Relaxed structures: InAl3Sb4

In InAl3Sb4, every Al atom was replaced by B or Ga. Each began in the structure of InAl3Sb4, and the atoms and the lattice relaxed within its symmetry.

InB3Sb4 (R3m), unstable to distortion according to a learned potential, relaxed in PBE:
{"group": "R3m", "cell": {"a": 3.653, "c": 46.304}, "sites": [["B", "3a", 0, 0, 0.2339], ["B", "3a", 0, 0, 0.5007], ["B", "3a", 0, 0, 0.7678], ["In", "3a", 0, 0, 0.0148], ["Sb", "3a", 0, 0, 0.083], ["Sb", "3a", 0, 0, 0.283], ["Sb", "3a", 0, 0, 0.55], ["Sb", "3a", 0, 0, 0.8168]]}

InGa3Sb4 (R3m), held on the lattice of InAl3Sb4, relaxed in PBE:
{"group": "R3m", "cell": {"a": 4.473, "c": 43.822}, "sites": [["Ga", "3a", 0, 0, 0.2476], ["Ga", "3a", 0, 0, 0.4999], ["Ga", "3a", 0, 0, 0.7521], ["In", "3a", 0, 0, 0.0005], ["Sb", "3a", 0, 0, 0.0658], ["Sb", "3a", 0, 0, 0.309], ["Sb", "3a", 0, 0, 0.5614], ["Sb", "3a", 0, 0, 0.8136]]}
